Relaxed structures: CoHfF6

One point defect at a time was put into CoHfF6: Co vacancy; Hf vacancy; O interstitial. The perfect cell has 32 atoms. Its lattice was held, and the atoms relaxed.

CoHfF6 (R-3), spin-polarized, relaxed in PBEsol:
{"group": "R-3", "cell": {"a": 5.681, "c": 13.783}, "sites": [["Co", "3a", 0, 0, 0], ["F", "18f", 0.0026, 0.4786, 0.2503], ["Hf", "3b", 0, 0, 0.5]]}

CoHfF6 (R-3), spin-polarized, relaxed in r2SCAN:
{"group": "R-3", "cell": {"a": 5.423, "c": 13.852}, "sites": [["Co", "3a", 0, 0, 0], ["F", "18f", 0.0032, 0.4051, 0.25], ["Hf", "3b", 0, 0, 0.5]]}

A neutral Co vacancy in CoHfF6 (R-3), 32-atom cell, spin-polarized, relaxed in PBEsol:
31
Lattice="-5.6809 3.2798 -4.5944 0 6.5597 4.5944 5.6809 3.2798 -4.5944" pbc="T T T"
F 1.473 6.03 -7.601
Hf 0.016 9.849 -6.83
F -2.676 6.639 -5.875
F 1.435 8.829 -5.679
F -1.579 4.025 -5.603
F -1.454 9.099 -5.619
F 3.673 4.105 -5.382
Co -2.851 8.158 -4.588
F 1.495 2.632 -3.651
F -0.017 4.921 -3.459
F -1.39 7.338 -3.488
F 1.464 7.374 -3.399
F -2.961 9.61 -3.364
F 4.259 7.581 -3.294
Hf -2.828 1.67 -2.277
Hf 0.011 6.55 -2.298
F -4.93 8.088 -1.339
F 1.127 10.667 -1.304
F 1.438 5.723 -1.166
F -0.039 8.192 -1.158
F -1.398 5.769 -1.114
F -2.617 3.357 -0.998
Co -2.809 4.926 0.035
Co -0.002 9.854 -0.04
F 1.493 3.951 0.916
F 4.126 8.443 0.871
F 0.066 1.833 1.146
F -2.875 6.594 1.085
F -1.288 8.977 1.191
Hf 2.82 8.184 2.245
F 1.149 7.615 2.969

A neutral Hf vacancy in CoHfF6 (R-3), 32-atom cell, spin-polarized, relaxed in PBEsol:
{"group": "R-3", "cell": {"a": 11.362, "c": 13.783}, "sites": [["Co", "3a", 0, 0, 0], ["Co", "9e", 0, 0.5, 0], ["F", "18f", 0.007, 0.2692, 0.2394], ["F", "18f", 0.0111, 0.2381, 0.7422], ["F", "18f", 0.0694, 0.1935, 0.4053], ["F", "18f", 0.0803, 0.9145, 0.9187], ["Hf", "9d", 0, 0.5, 0.5]]}

A neutral O interstitial in CoHfF6 (R-3), 32-atom cell, spin-polarized, relaxed in PBEsol:
33
Lattice="-5.6809 3.2798 -4.5944 0 6.5597 4.5944 5.6809 3.2798 -4.5944" pbc="T T T"
F -1.44 4.198 -5.756
F 1.416 4.215 -5.773
F -2.73 6.53 -5.771
F 2.742 6.527 -5.77
F -1.31 9.084 -5.733
F 1.308 9.061 -5.745
Co -2.712 8.173 -4.629
Co 2.712 8.171 -4.629
F -4.197 7.31 -3.555
F -1.437 2.526 -3.478
F 1.457 2.539 -3.495
F 4.196 7.326 -3.544
F -0.001 4.89 -3.383
F -1.388 7.393 -3.419
F 1.387 7.389 -3.418
Hf 0.001 6.465 -2.03
F -1.83 5.6 -1.501
F 1.831 5.595 -1.502
O 0.001 8.439 -1.258
Co 0 9.759 -0.165
F 0.002 6.261 -0.083
F -4.263 9.027 1.021
F 4.284 9.017 1.039
F -0.018 1.645 1.075
F -2.897 6.566 1.08
F 2.889 6.567 1.082
Hf 0 3.327 2.181
Hf -2.854 8.221 2.212
Hf 2.854 8.222 2.212
F 0.021 5.007 3.278
F -1.428 7.405 3.369
F 1.406 7.425 3.355
Co 0.001 6.59 4.491
